Sc2TiC3 (P-3m1)

This crystal was derived from Sc2HfN3 (P-3m1) by replacing Hf by Ti, then replacing N by C.

Method
We optimised the atoms and lattice with plane-wave r2SCAN in VASP, keeping the symmetry. We then ran RPA@r2SCAN (VASP) on the result. For comparison we relaxed it with PBEsol (VASP) and the machine-learned potential MACE-MPA-0.

Computing times, on virtual CPUs of a shared AMD EPYC server
Method | k-points | One run
r2SCAN (VASP) | 14×14×5 | 4.4 min on 1 CPU
PBEsol (VASP) | 14×14×5 | 2 min on 1 CPU
TM (VASP) | 14×14×5 | 35 min on 1 CPU
RPA@r2SCAN (VASP) | n/a | 33 min on 16 CPUs
MACE-MPA-0 | n/a | under 1 s on 1 CPU
One run is the wall time to compute the 6-atom cell from scratch, at fixed geometry with those k-points, plus any analysis of its bands, orbitals and charges, which differs between methods. The RPA's time for a cell covers about twenty starts of its program, on the primitive cell and several k-meshes, which count as one run.

The formation energy's elemental references include diamond-cubic C. The RPA's numerical error is about 5 meV per atom in a crystal with a clear gap and 15 in one without, or at times three times that, so it doesn't resolve smaller differences. The density of states is a broadened average over interpolated bands, and can be 20% or more from the value at the Fermi level itself.

Properties
Formation energy (eV/atom): r2SCAN gives −0.564, PBEsol gives −0.437, RPA@r2SCAN gives −0.490, MACE-MPA-0 gives −0.470
Volume per atom (Å³): r2SCAN gives 11.88, PBEsol gives 11.51, MACE-MPA-0 gives 11.89
Bulk modulus (GPa): MACE-MPA-0 gives 159
Density of states at E_F (states/eV per atom): r2SCAN gives 0.50, PBEsol gives 0.51

It has no band gap in r2SCAN, and the states at the Fermi level are mainly C p and Sc d.

Stability
At 0 K, MACE-MPA-0 finds no imaginary vibration in a supercell of 24 atoms.

Structure
The crystal is trigonal (P-3m1). Its primitive cell in fractional coordinates:
a, b, c = 3.213, 3.213, 7.97 Å; α, β, γ = 90°, 90°, 120°
C 0 0 0.5
C 0.3333 0.6667 0.8529
C 0.6667 0.3333 0.1471
Sc 0.3333 0.6667 0.3275
Sc 0.6667 0.3333 0.6725
Ti 0 0 0